Relaxed structures from a DFT study of interstitial Cu in La2O3 (P-3m1)

They can include metastable forms and reference structures, such as a clean host or a free molecule. Learned potentials proposed many of the starting structures, and made any amorphous part.

A periodic cell (CuLa24O36, charge +1), relaxed in r2SCAN:
61
Lattice="7.8705 0 -6.1266 -3.9353 6.8161 -6.1266 3.9353 6.8161 6.1266" pbc="T T T"
O 3.946 6.824 -12.219
O 1.96 5.658 -8.32
O 3.953 9.068 -8.334
O 5.852 5.661 -8.228
La 3.911 4.53 -7.672
La 1.927 7.922 -7.645
La 5.875 7.965 -7.59
O -0.017 6.83 -6.344
O 5.976 3.332 -6.099
O 1.944 3.454 -6.092
O 3.87 6.827 -6.087
O 7.865 6.837 -6.08
O 1.928 10.211 -6.093
O 5.768 10.203 -6.111
La -2.153 5.592 -4.729
La 2.122 5.606 -4.738
La -0.019 9.294 -4.733
La 3.97 2.241 -4.646
La 7.886 2.238 -4.616
La 5.945 5.69 -4.623
La 3.851 9.082 -4.613
La 7.818 9.061 -4.619
La 5.825 12.488 -4.644
O 5.914 1.117 -3.953
O 4.006 4.533 -3.973
O 7.885 4.531 -3.963
O 5.849 7.956 -3.96
O 7.787 11.315 -3.966
O 3.878 11.362 -3.956
O -0.014 4.786 -3.939
O -1.792 7.847 -3.938
O 1.746 7.857 -3.938
Cu -0.024 6.835 -3.559
O -0.003 2.334 -2.211
O 3.947 2.312 -2.202
O 5.913 5.698 -2.164
O 9.801 5.719 -2.162
O 3.872 9.093 -2.209
O 7.839 9.075 -2.159
O 1.915 12.515 -2.193
O 1.992 5.682 -2.12
O -0.029 9.151 -2.117
La 2.002 1.153 -1.529
La -0.006 4.546 -1.461
La 7.869 4.529 -1.51
La 3.939 4.567 -1.544
La 1.962 7.979 -1.466
La 5.843 7.968 -1.509
La 9.839 8.001 -1.507
La -0.043 11.392 -1.539
La 3.896 11.411 -1.523
O 1.986 3.381 0.019
O 3.938 6.94 0.012
O 1.966 10.287 0.038
O 7.853 6.825 0.064
La 1.934 5.752 1.506
La 5.899 5.756 1.486
La 3.937 9.161 1.506
O 3.898 4.641 2.158
O 1.961 8.005 2.169
O 5.898 8.002 2.163

A periodic cell (CuLa24O36, charge +3), relaxed in r2SCAN:
61
Lattice="7.8705 0 -6.1266 -3.9353 6.8161 -6.1266 3.9353 6.8161 6.1266" pbc="T T T"
O 5.85 5.639 -8.289
O 3.956 9.053 -8.35
O 1.882 5.669 -8.211
La 2.058 7.928 -7.71
La 3.893 4.5 -7.639
La 5.802 7.899 -7.507
O 3.84 6.872 -6.159
O 5.956 10.142 -6.236
O 5.972 3.32 -6.089
O -3.878 6.811 -6.078
O -0.061 6.984 -5.554
La 0.026 9.579 -5.395
La 3.975 2.224 -4.662
La 1.969 5.567 -4.733
La 5.989 5.641 -4.676
La 7.888 2.266 -4.645
La -2.096 5.562 -4.64
La 3.876 9.035 -4.609
La 7.841 9.054 -4.607
La 5.884 12.48 -4.632
O 3.963 4.517 -4.058
O -0.049 4.5 -4.042
O 5.862 7.933 -4.026
O 1.772 7.965 -3.962
O 5.902 1.11 -3.943
O 7.898 4.509 -3.942
O -1.852 7.904 -3.894
O 3.966 11.289 -3.949
O 7.781 11.318 -3.916
Cu -0.039 7.656 -3.754
O 1.94 5.695 -2.323
O 5.96 5.692 -2.266
O -0.032 8.804 -2.299
O 0.008 2.251 -2.193
O 9.895 5.668 -2.16
O 3.898 9.013 -2.212
O 7.875 9.058 -2.155
O 2.007 12.472 -2.124
O 3.939 2.304 -1.863
La 3.951 4.729 -1.738
La -0.011 4.537 -1.566
La 0.002 11.237 -1.61
La 3.911 11.216 -1.556
La 1.873 1.095 -1.545
La 7.915 4.521 -1.535
La 5.915 7.927 -1.549
La 9.847 7.941 -1.527
La 2.006 7.894 -1.387
O 3.948 6.791 -0.124
O 1.838 10.149 -0.102
O 1.868 3.517 -0.008
O 6.03 3.529 -0.014
O 0.024 6.742 0.021
O 5.886 10.178 -0.013
O 7.873 6.804 0.053
La 1.934 5.697 1.526
La 5.996 5.706 1.505
La 3.964 9.058 1.511
O 3.979 4.553 2.104
O 1.978 7.961 2.138
O 5.946 7.96 2.2

A periodic cell (CuLa24O36, charge -1), relaxed in r2SCAN:
61
Lattice="7.8705 0 -6.1266 -3.9353 6.8161 -6.1266 3.9353 6.8161 6.1266" pbc="T T T"
O 5.801 5.592 -8.263
O 1.956 5.681 -8.29
O 3.913 9.102 -8.299
La 5.88 7.945 -7.676
La 3.894 4.506 -7.637
La 1.966 7.944 -7.616
O -0.004 6.832 -6.222
O 5.888 3.345 -6.142
O 3.932 6.812 -6.139
O 7.871 6.827 -6.079
O 5.844 10.294 -6.132
La 7.807 2.284 -4.651
La 5.908 5.71 -4.674
La 7.881 9.084 -4.675
La 3.977 9.152 -4.654
La 3.934 2.274 -4.628
La -1.993 5.65 -4.629
La 2.021 5.691 -4.631
La -0.026 9.099 -4.618
La 5.889 12.505 -4.628
O 0.034 4.42 -4.035
O 3.969 4.544 -3.988
O 7.859 4.553 -3.999
O -2.105 8.002 -4.034
O 5.908 7.97 -3.997
O 2.08 8.056 -4.035
O 7.843 11.348 -3.989
O 5.877 1.126 -3.932
O 3.923 11.4 -3.93
Cu 0.004 6.773 -3.098
O 0.001 2.252 -2.177
O 3.948 2.278 -2.169
O 5.926 5.71 -2.231
O 9.806 5.701 -2.235
O 3.954 9.115 -2.165
O 7.876 9.067 -2.23
O 1.959 12.518 -2.167
O 2.103 5.642 -2.13
O -0.031 9.241 -2.121
La 1.964 7.989 -1.552
La 1.99 1.153 -1.491
La 0.026 4.519 -1.532
La 4 4.54 -1.508
La 7.866 4.554 -1.534
La 5.907 7.959 -1.535
La 9.83 7.954 -1.54
La -0.029 11.434 -1.511
La 3.917 11.383 -1.496
O 1.962 3.411 -0.029
O 5.925 3.487 -0.036
O 4.01 6.837 -0.006
O 7.87 6.827 -0.015
O 11.729 6.797 -0.02
O 1.96 10.248 -0.008
O 5.967 10.19 -0.021
La 1.949 5.686 1.453
La 5.902 5.696 1.497
La 3.959 9.041 1.467
O 3.925 4.569 2.127
O 1.971 7.954 2.125
O 5.928 7.952 2.192

A periodic cell (CuLa24O36, atomic moments summing to 0.8 μB), relaxed in r2SCAN:
61
Lattice="7.8705 0 -6.1266 -3.9353 6.8161 -6.1266 3.9353 6.8161 6.1266" pbc="T T T"
O 1.977 5.682 -8.311
O 5.885 5.65 -8.301
O 3.915 9.092 -8.305
La 3.942 4.536 -7.664
La 1.947 7.951 -7.641
La 5.868 7.972 -7.631
O 5.93 3.379 -6.16
O -0.003 6.832 -6.236
O 5.852 10.238 -6.151
O 2.018 3.429 -6.127
O 3.942 6.811 -6.145
O 7.87 6.829 -6.058
O 7.847 13.598 -6.13
La -2.029 5.647 -4.691
La 2.05 5.669 -4.692
La -0.013 9.13 -4.654
La 7.869 9.076 -4.651
La 3.944 2.273 -4.641
La 7.852 2.264 -4.628
La 5.925 5.706 -4.645
La 3.937 9.12 -4.635
La 5.889 12.499 -4.639
O 5.892 1.127 -3.959
O 0.019 4.534 -3.993
O 3.967 4.548 -3.979
O 7.867 4.539 -3.98
O -2.018 7.966 -3.999
O 2.01 7.992 -4.003
O 5.893 7.969 -3.973
O 7.852 11.35 -3.983
O 3.919 11.388 -3.962
Cu 0.008 6.715 -3.102
O 0.008 2.257 -2.184
O 3.938 2.292 -2.192
O 2.006 5.676 -2.167
O 5.908 5.707 -2.2
O 9.811 5.692 -2.205
O 3.946 9.121 -2.176
O 7.877 9.081 -2.201
O -0.014 9.163 -2.159
O 1.954 12.504 -2.189
La 1.993 1.136 -1.52
La 0.013 4.474 -1.461
La 7.853 4.549 -1.526
La 3.951 4.559 -1.526
La 1.993 8 -1.506
La 5.904 7.967 -1.522
La 9.836 7.951 -1.523
La -0.025 11.387 -1.534
La 3.934 11.398 -1.522
O 1.959 3.408 -0.029
O 5.881 3.45 -0.015
O 7.869 6.824 -0.018
O 3.95 6.865 -0.025
O 1.968 10.248 -0.008
La 1.945 5.702 1.48
La 5.892 5.699 1.482
La 3.949 9.099 1.493
O 3.918 4.57 2.137
O 1.977 7.969 2.151
O 5.916 7.964 2.159

A periodic cell (CuLa24O36, charge +2, atomic moments summing to 1 μB), relaxed in r2SCAN:
61
Lattice="7.8705 0 -6.1266 -3.9353 6.8161 -6.1266 3.9353 6.8161 6.1266" pbc="T T T"
O 1.92 5.657 -8.254
O 5.874 5.662 -8.311
O 3.932 9.06 -8.326
La 2.028 7.909 -7.682
La 3.925 4.498 -7.645
La 5.821 7.928 -7.551
O 3.879 6.839 -6.168
O 5.926 10.182 -6.215
O 5.924 3.342 -6.117
O 7.882 6.735 -6.088
O -3.912 6.807 -6.104
O -0.029 6.878 -5.75
La 0.008 9.474 -5.273
La 3.972 2.241 -4.654
La -2.071 5.59 -4.682
La 1.992 5.588 -4.732
La 5.969 5.648 -4.665
La 7.896 2.247 -4.634
La 3.877 9.049 -4.618
La 7.841 9.054 -4.628
La 5.887 12.474 -4.642
O -0.031 4.518 -4.009
O 3.964 4.514 -4.012
O 1.849 7.94 -3.989
O 5.865 7.936 -4.014
O 3.948 11.316 -3.955
O 5.899 1.112 -3.937
O 7.885 4.503 -3.943
O -1.889 7.909 -3.949
O 7.807 11.318 -3.94
Cu -0.017 7.508 -3.688
O 1.935 5.698 -2.28
O 0.009 2.256 -2.189
O 5.948 5.694 -2.241
O 9.871 5.668 -2.177
O -0.016 8.872 -2.232
O 3.915 9.055 -2.208
O 7.873 9.056 -2.186
O 1.977 12.465 -2.154
O 3.93 2.293 -1.899
La 3.945 4.701 -1.675
La -0.018 11.233 -1.595
La 1.888 1.084 -1.535
La -0.017 4.538 -1.548
La 7.903 4.527 -1.526
La 5.91 7.943 -1.538
La 9.845 7.944 -1.518
La 3.918 11.272 -1.542
La 2.017 7.93 -1.426
O 3.951 6.816 -0.108
O 1.897 10.175 -0.079
O 1.895 3.499 0.008
O 5.976 3.517 0.005
O 7.871 6.814 0.034
O 5.905 10.184 -0.012
La 1.921 5.698 1.511
La 5.965 5.701 1.491
La 3.957 9.076 1.507
O 3.955 4.554 2.104
O 1.977 7.964 2.14
O 5.939 7.962 2.197

A periodic cell (CuLa24O36, charge +2, atomic moments summing to 0.9 μB), relaxed in r2SCAN:
61
Lattice="7.8705 0 -6.1266 -3.9353 6.8161 -6.1266 3.9353 6.8161 6.1266" pbc="T T T"
O 5.889 5.71 -8.364
O 3.75 9.076 -8.382
O 1.974 5.757 -8.267
La 3.974 4.538 -7.689
La 5.879 7.959 -7.655
La 1.988 7.667 -7.009
O 5.891 3.525 -6.268
O 4.016 6.753 -6.156
O 7.826 6.845 -6.166
O 5.821 10.178 -6.18
O 1.944 3.409 -6.072
O -3.863 6.831 -6.103
O -0.042 6.754 -6.147
La 3.814 2.263 -4.848
La 8.05 2.266 -4.832
La 5.928 5.641 -4.636
La -1.977 5.682 -4.641
La 0.001 9.125 -4.552
La 4.001 9.127 -4.566
La 7.861 9.067 -4.623
La 5.912 12.577 -4.566
La 1.987 5.53 -4.475
O 5.929 1.318 -4.178
O 1.996 7.888 -4.114
O 7.921 4.504 -4.015
O 7.831 11.35 -4.003
O -0.022 4.514 -3.928
O 3.969 4.459 -3.929
O 5.908 7.915 -3.948
O -1.951 7.974 -3.938
O 3.986 11.377 -3.935
Cu 5.912 2.637 -2.805
O 4.15 2.226 -2.249
O 5.932 5.588 -2.177
O 9.876 5.705 -2.162
O 0.016 9.092 -2.158
O 3.933 9.062 -2.174
O 1.99 12.495 -2.183
O 0.05 2.257 -2.129
O 1.967 5.66 -2.128
O 7.85 9.063 -2.142
La 2.065 1.126 -1.588
La 5.885 7.876 -1.555
La -0.069 4.564 -1.514
La 7.955 4.57 -1.477
La 1.957 7.949 -1.51
La 9.863 7.974 -1.523
La 3.932 11.337 -1.496
La 0.033 11.374 -1.491
La 3.929 4.558 -1.43
O 2.113 3.323 -0.009
O 5.912 3.408 -0.016
O 3.942 6.769 -0.023
O 7.878 6.785 0.001
O 1.991 10.208 -0.023
La 1.992 5.697 1.527
La 5.926 5.663 1.511
La 3.918 9.08 1.515
O 5.919 7.953 2.142
O 3.951 4.559 2.193
O 1.96 7.96 2.171

A periodic cell (CuLa24O36, charge +2, atomic moments summing to 0.9 μB), relaxed in r2SCAN:
61
Lattice="7.8705 0 -6.1266 -3.9353 6.8161 -6.1266 3.9353 6.8161 6.1266" pbc="T T T"
O 6.034 5.581 -8.33
O 3.952 9.129 -8.31
O 1.966 5.743 -8.135
La 3.97 4.478 -7.76
La 1.919 8.104 -7.75
La 5.907 7.918 -7.614
O -0.068 6.997 -6.16
O 5.697 3.429 -6.124
O 4.082 6.826 -6.104
O 7.735 6.924 -6.083
O 5.863 10.268 -6.117
La 1.996 5.912 -5.239
La 3.901 2.304 -4.676
La 7.893 9.072 -4.681
La 7.943 2.208 -4.569
La -1.835 5.633 -4.594
La -0.043 9.068 -4.589
La 3.955 9.132 -4.621
La 5.898 12.523 -4.619
La 5.718 5.733 -4.494
O 0.273 4.546 -4.448
O 7.786 4.581 -4.139
O 7.897 11.43 -4.059
O 5.879 1.156 -3.965
O 1.994 7.864 -4
O -1.971 7.848 -3.886
O 5.883 7.964 -3.939
O 3.971 11.397 -3.926
O 3.41 4.607 -3.819
Cu 1.655 4 -3.093
O 0.304 2.779 -2.355
O 7.933 9.068 -2.311
O 3.907 2.382 -2.208
O 5.841 5.643 -2.176
O 9.836 5.675 -2.196
O 0.004 9.084 -2.164
O 3.904 9.067 -2.167
O 1.973 12.486 -2.132
O 1.817 5.498 -1.75
La 1.939 7.885 -1.588
La 1.976 1.157 -1.497
La 7.878 4.567 -1.528
La 5.964 7.992 -1.539
La 9.849 7.95 -1.532
La 0.004 11.345 -1.5
La 3.909 11.311 -1.531
La 3.967 4.574 -1.291
La -0.187 4.631 -0.913
O 6.104 10.081 -0.209
O -0.033 0.231 -0.143
O 7.966 6.866 -0.1
O 5.935 3.448 -0.02
O 3.963 6.8 0.032
O 1.956 10.13 -0.027
O 2.009 3.228 0.2
La 3.917 9.008 1.309
La 1.998 5.679 1.553
La 5.91 5.694 1.556
O 5.901 7.949 2.135
O 3.956 4.56 2.179
O 2.063 7.947 2.192

A periodic cell (CuLa24O36, charge +1), relaxed in r2SCAN:
61
Lattice="7.8705 0 -6.1266 -3.9353 6.8161 -6.1266 3.9353 6.8161 6.1266" pbc="T T T"
O 5.91 5.718 -8.352
O 1.954 5.791 -8.298
O 3.961 9.089 -8.288
La 3.925 4.676 -7.753
La 5.953 7.965 -7.656
La 2.144 7.983 -7.389
O 3.974 6.782 -6.178
O 7.836 6.857 -6.162
O 7.697 0.113 -6.121
O 1.892 3.465 -6.107
O 5.908 3.497 -6.121
O 5.943 10.237 -6.139
O 2.159 10.332 -6.098
O 0.021 6.524 -5.929
La 3.91 2.452 -5.209
La -0.012 9.056 -4.697
La 7.784 2.326 -4.557
La -1.91 5.642 -4.627
La 1.927 5.64 -4.564
La 5.869 5.69 -4.632
La 7.862 9.121 -4.637
La 3.959 9.185 -4.589
La 5.879 12.587 -4.633
O -1.992 7.968 -4.055
O 1.982 7.97 -4.045
O 5.903 7.971 -3.96
O 7.831 11.404 -3.986
O 5.677 1.26 -3.851
O 3.928 4.394 -3.927
O 0.001 4.477 -3.875
O 7.82 4.589 -3.929
O 3.949 11.435 -3.924
Cu 3.918 0.942 -3.056
O -0.04 2.245 -2.191
O 5.833 5.678 -2.202
O 9.86 5.651 -2.241
O 0.02 9.081 -2.239
O 3.91 9.125 -2.186
O 2.009 5.692 -2.126
O 7.838 9.148 -2.058
O 1.908 12.55 -2.114
La 5.828 7.929 -1.573
La 9.82 7.894 -1.607
La -0.015 4.549 -1.472
La 3.945 4.5 -1.513
La 7.856 4.578 -1.502
La 1.967 7.977 -1.521
La -0.023 11.322 -1.533
La 3.921 11.413 -1.483
O 3.907 2.127 -1.438
La 1.743 1.148 -1.267
O 7.882 6.799 -0.105
O 1.712 3.47 0.045
O 4.031 6.872 0.029
O 1.949 10.208 0.003
La 1.932 5.651 1.466
La 5.897 5.708 1.517
La 3.972 9.059 1.526
O 3.937 4.512 2.09
O 1.941 7.948 2.129
O 6.086 8.031 2.262

A periodic cell (CuLa24O36, charge +1), relaxed in r2SCAN:
61
Lattice="7.8705 0 -6.1266 -3.9353 6.8161 -6.1266 3.9353 6.8161 6.1266" pbc="T T T"
Cu 3.905 6.824 -8.833
O 2.115 5.786 -8.299
O 5.697 5.794 -8.301
O 3.905 8.901 -8.292
La 3.913 4.395 -7.491
La 1.8 8.036 -7.49
La 6.014 8.041 -7.494
O 1.96 3.442 -6.144
O 5.862 3.461 -6.14
O 0.01 6.819 -6.139
O 7.815 6.823 -6.143
O 5.853 10.197 -6.141
O 3.913 6.818 -5.884
La 7.844 2.312 -4.674
La -1.971 5.672 -4.673
La 5.85 12.487 -4.675
La 3.905 2.252 -4.564
La 1.971 5.714 -4.577
La 5.84 5.694 -4.575
La -0.046 9.107 -4.565
La 3.921 9.055 -4.576
La 7.872 9.104 -4.567
O 5.873 1.142 -3.985
O -1.997 7.965 -3.982
O 7.846 11.361 -3.991
O 3.897 4.517 -3.909
O 7.836 4.512 -3.904
O -0.055 4.581 -3.908
O 1.924 7.983 -3.909
O 5.914 7.965 -3.911
O 3.951 11.372 -3.908
O -0.045 2.315 -2.15
O 1.985 12.504 -2.151
O 3.85 2.288 -2.142
O 1.92 5.704 -2.139
O 5.872 5.66 -2.14
O 9.802 5.651 -2.147
O 7.866 9.04 -2.138
O 0.013 9.136 -2.139
O 3.942 9.098 -2.141
La 1.892 1.144 -1.497
La 7.827 4.486 -1.5
La -0.088 4.606 -1.502
La 3.878 4.577 -1.467
La 5.877 7.91 -1.466
La 9.837 7.914 -1.496
La 1.982 7.976 -1.467
La 0.008 11.401 -1.491
La 3.981 11.379 -1.505
O 5.885 3.387 -0.019
O 1.895 3.459 0.035
O 3.911 6.821 -0.015
O 7.835 6.752 0.032
O 2.021 10.253 0.027
La 1.931 5.662 1.526
La 5.906 5.683 1.524
La 3.9 9.119 1.525
O 3.921 4.567 2.187
O 1.957 7.942 2.183
O 5.858 7.955 2.179
O 3.913 6.822 6.066

A periodic cell (CuLa24O36, atomic moments summing to 0.7 μB), relaxed in r2SCAN:
61
Lattice="7.8705 0 -6.1266 -3.9353 6.8161 -6.1266 3.9353 6.8161 6.1266" pbc="T T T"
O 1.996 5.714 -8.32
O 5.908 5.742 -8.29
O 3.909 9.152 -8.314
La 3.954 4.584 -7.63
La 1.957 7.969 -7.641
La 5.757 8.074 -7.466
O 2.007 3.443 -6.156
O 0.055 6.855 -6.236
O 3.941 6.902 -6.185
O 5.836 10.266 -6.169
O 5.926 3.449 -6.148
O 7.868 13.604 -6.104
O 7.912 6.84 -6.031
La -2.057 5.61 -4.75
La 0.03 9.176 -4.692
La 3.954 2.332 -4.637
La 7.904 2.296 -4.628
La 1.941 5.738 -4.587
La 5.934 5.717 -4.633
La 7.906 9.089 -4.621
La 3.936 9.173 -4.582
La 5.899 12.549 -4.63
O 5.914 1.177 -3.978
O -0.01 4.496 -4.008
O 3.956 4.6 -3.989
O 7.883 4.567 -3.968
O -1.965 7.962 -3.989
O 2.045 8.04 -3.986
O 5.904 8.004 -3.982
O 7.851 11.367 -3.96
O 3.941 11.43 -3.93
Cu -0.406 6.95 -3.063
O 0.031 2.279 -2.158
O 3.955 2.325 -2.19
O 5.929 5.747 -2.206
O 9.839 5.725 -2.188
O 7.893 9.115 -2.178
O 1.968 12.526 -2.151
O 2.059 5.658 -2.129
O -0.045 9.128 -2.144
O 3.939 9.141 -2.14
La 2.014 1.167 -1.516
La 0.026 4.548 -1.513
La 3.994 4.589 -1.519
La 7.872 4.614 -1.513
La 1.953 7.969 -1.534
La 5.911 8.006 -1.507
La 9.854 7.99 -1.504
La -0.015 11.382 -1.539
La 3.969 11.42 -1.5
O 2.009 3.418 0.022
O 5.901 3.485 0.014
O 7.881 6.846 -0.013
O 3.979 6.85 0.011
O 1.923 10.263 0.024
La 1.969 5.715 1.486
La 5.911 5.736 1.502
La 3.952 9.088 1.489
O 3.95 4.585 2.17
O 1.991 7.981 2.184
O 5.937 7.995 2.173

A periodic cell (CuLa24O36, charge -1), relaxed in r2SCAN:
61
Lattice="7.8705 0 -6.1266 -3.9353 6.8161 -6.1266 3.9353 6.8161 6.1266" pbc="T T T"
O 1.941 5.696 -8.281
O 3.867 9.139 -8.298
O 5.758 5.622 -8.231
La 3.864 4.52 -7.608
La 1.935 7.95 -7.604
La 5.78 7.992 -7.599
O -0.007 6.841 -6.194
O 3.908 6.902 -6.155
O 5.848 3.372 -6.093
O 7.871 6.828 -6.057
O 5.796 10.293 -6.138
La 5.889 5.714 -4.657
La -0.041 9.205 -4.662
La 3.925 2.306 -4.612
La 7.804 2.308 -4.648
La -2 5.658 -4.599
La 1.919 5.751 -4.567
La 7.874 9.095 -4.647
La 3.944 9.167 -4.618
La 5.875 12.524 -4.612
O 0.001 4.409 -4.04
O 3.923 4.581 -3.993
O 7.848 4.572 -3.984
O -2.102 8.012 -3.994
O 5.893 7.988 -3.992
O 2.038 8.082 -4.011
O 7.822 11.358 -3.975
O 5.869 1.14 -3.928
O 3.914 11.419 -3.906
Cu -0.149 7.021 -3.078
O 3.932 2.303 -2.155
O 5.912 5.728 -2.229
O 9.799 5.722 -2.204
O 3.931 9.125 -2.151
O 7.869 9.086 -2.21
O -0.001 2.291 -2.138
O 2.093 5.649 -2.098
O -0.07 9.223 -2.12
O 1.945 12.53 -2.136
La -0.005 4.616 -1.566
La 1.973 1.169 -1.478
La 3.995 4.567 -1.507
La 7.853 4.593 -1.521
La 1.942 7.992 -1.533
La 5.894 7.981 -1.52
La 9.834 7.982 -1.512
La -0.04 11.429 -1.483
La 3.908 11.394 -1.468
O 2.007 3.434 0.038
O 5.877 3.515 0.014
O 3.997 6.847 0.015
O 7.851 6.832 -0.002
O 11.733 6.822 -0.006
O 1.933 10.234 -0.01
O 5.93 10.164 -0.04
La 1.935 5.702 1.472
La 5.896 5.721 1.517
La 3.948 9.037 1.49
O 3.92 4.612 2.183
O 1.959 7.968 2.156
O 5.92 7.97 2.218

A periodic cell (CuLa24O36, charge +1), relaxed in r2SCAN:
61
Lattice="7.8705 0 -6.1266 -3.9353 6.8161 -6.1266 3.9353 6.8161 6.1266" pbc="T T T"
O 2.015 5.705 -8.333
O 6.007 5.801 -8.282
O 3.926 9.128 -8.313
La 3.997 4.596 -7.656
La 1.942 7.97 -7.665
La 5.759 8.066 -7.43
O 0.051 6.851 -6.276
O 5.949 3.455 -6.159
O 3.923 6.877 -6.161
O 5.875 10.246 -6.174
O 1.993 3.479 -6.122
O 7.869 13.602 -6.116
O 7.923 6.847 -5.981
La -2.065 5.635 -4.788
La 0.013 9.204 -4.763
La 2.009 5.703 -4.668
La 3.957 2.325 -4.646
La 7.918 2.277 -4.605
La 5.955 5.713 -4.609
La 3.876 9.139 -4.566
La 7.893 9.082 -4.591
La 5.908 12.532 -4.643
O 5.915 1.171 -3.988
O 3.96 4.6 -3.971
O -0.009 4.674 -3.969
O -1.894 7.92 -4.041
O 1.914 7.967 -3.962
O 5.876 8.005 -3.975
O 3.936 11.41 -3.958
O 7.889 4.551 -3.948
O 7.881 11.374 -3.948
Cu -0.329 6.956 -3.031
O 0.033 2.308 -2.177
O 3.939 2.342 -2.195
O 1.947 5.735 -2.164
O 5.914 5.741 -2.18
O 9.85 5.71 -2.171
O -0.039 8.966 -2.192
O 3.931 9.139 -2.163
O 7.892 9.123 -2.155
O 1.95 12.508 -2.162
La -0.021 11.322 -1.561
La 2.005 1.152 -1.536
La 3.934 4.619 -1.542
La 7.87 4.6 -1.503
La 5.913 8.011 -1.5
La 9.863 7.979 -1.492
La 3.976 11.431 -1.527
La 0.025 4.518 -1.432
La 2.014 7.997 -1.448
O 1.982 3.445 -0.004
O 5.881 3.468 0.02
O 7.873 6.842 -0.01
O 3.944 6.883 -0.007
O 1.93 10.243 0.008
La 1.958 5.74 1.514
La 5.904 5.733 1.498
La 3.962 9.164 1.522
O 3.939 4.566 2.172
O 2.013 8.009 2.2
O 5.922 8.002 2.157

A periodic cell (CuLa24O36, charge -1), relaxed in r2SCAN:
61
Lattice="7.8705 0 -6.1266 -3.9353 6.8161 -6.1266 3.9353 6.8161 6.1266" pbc="T T T"
O 5.82 5.635 -8.27
O 1.968 5.715 -8.282
O 3.899 9.159 -8.314
La 3.908 4.551 -7.613
La 1.975 7.971 -7.604
La 5.8 8.027 -7.584
O 0.031 6.858 -6.197
O 3.968 6.915 -6.197
O 5.829 10.286 -6.159
O 5.89 3.396 -6.113
O 7.9 6.859 -6.07
La -2.03 5.627 -4.659
La 5.917 5.729 -4.66
La 3.953 2.326 -4.62
La 7.85 2.315 -4.645
La 1.931 5.765 -4.552
La 7.907 9.103 -4.649
La -0.005 9.153 -4.628
La 3.979 9.188 -4.616
La 5.892 12.554 -4.615
O 0.024 4.425 -4.046
O 3.957 4.596 -3.997
O 7.872 4.588 -3.995
O -2.065 7.999 -3.982
O 5.918 8.002 -3.987
O 2.096 8.087 -4.036
O 7.822 11.368 -3.965
O 5.896 1.163 -3.935
O 3.945 11.431 -3.907
Cu -0.26 6.901 -3.082
O 0.019 2.28 -2.156
O 3.965 2.316 -2.164
O 5.935 5.742 -2.231
O 9.827 5.736 -2.217
O 7.898 9.104 -2.206
O 2.125 5.642 -2.081
O 3.939 9.136 -2.136
O -0.037 9.252 -2.126
O 1.975 12.544 -2.137
La 1.913 7.974 -1.577
La 2.009 1.184 -1.492
La 0.032 4.584 -1.549
La 4.028 4.57 -1.501
La 7.88 4.606 -1.526
La 5.914 8.007 -1.523
La 9.845 7.989 -1.521
La -0.017 11.443 -1.509
La 3.943 11.404 -1.479
O 5.954 10.187 -0.056
O 1.997 3.402 0.033
O 5.939 3.529 -0.01
O 4.049 6.837 0.037
O 7.884 6.842 -0.006
O 11.765 6.817 0.015
O 1.911 10.287 0.03
La 1.968 5.708 1.459
La 5.915 5.731 1.518
La 3.965 9.048 1.47
O 3.945 4.605 2.159
O 1.988 7.974 2.15
O 5.946 7.99 2.203

A periodic cell (CuLa24O36, charge +2, atomic moments summing to 0.9 μB), relaxed in r2SCAN:
61
Lattice="7.8705 0 -6.1266 -3.9353 6.8161 -6.1266 3.9353 6.8161 6.1266" pbc="T T T"
O 2.009 5.747 -8.352
O 6.099 5.778 -8.353
O 3.971 9.09 -8.294
La 3.983 4.592 -7.667
La 1.947 8.002 -7.68
La 5.777 8.03 -7.362
O 0.064 6.869 -6.282
O 2.124 3.517 -6.182
O 5.899 3.5 -6.163
O 3.983 6.812 -6.177
O 5.894 10.21 -6.151
O -3.866 6.869 -6.046
O 7.802 6.835 -5.898
La -2.051 5.592 -4.804
La 1.985 5.718 -4.752
La 0.07 9.232 -4.8
La 7.976 2.226 -4.554
La 3.948 2.368 -4.63
La 5.933 5.705 -4.56
La 7.876 9.071 -4.585
La 3.929 9.155 -4.556
La 5.925 12.561 -4.648
O -0.019 4.561 -4.143
O 5.935 1.219 -3.993
O 1.957 8.031 -4.049
O 3.947 11.429 -3.968
O 7.876 11.385 -3.958
O 7.877 4.5 -3.922
O 3.86 4.652 -3.876
O -1.703 7.826 -3.904
O 5.863 7.996 -3.923
Cu -0.195 6.945 -2.94
O 1.483 5.974 -2.295
O 0.019 2.265 -2.19
O 3.937 2.369 -2.177
O 0.005 8.936 -2.202
O 7.904 9.112 -2.173
O 1.947 12.5 -2.164
O 5.899 5.722 -2.141
O 9.853 5.696 -2.14
O 3.978 9.181 -2.142
La -0.021 11.293 -1.569
La 2.008 1.143 -1.547
La 7.862 4.583 -1.486
La 3.909 4.652 -1.529
La 5.95 8.009 -1.483
La 9.836 7.959 -1.485
La 3.995 11.463 -1.534
La -0.034 4.416 -1.365
La 2.084 8.088 -1.402
O 3.836 6.808 -0.089
O 1.959 3.453 -0.018
O 5.84 3.537 -0.024
O 7.891 6.856 -0.033
O 1.868 10.211 -0.041
La 1.92 5.723 1.537
La 5.918 5.722 1.495
La 3.943 9.116 1.52
O 5.925 7.995 2.123
O 3.937 4.565 2.171
O 2.002 7.981 2.191
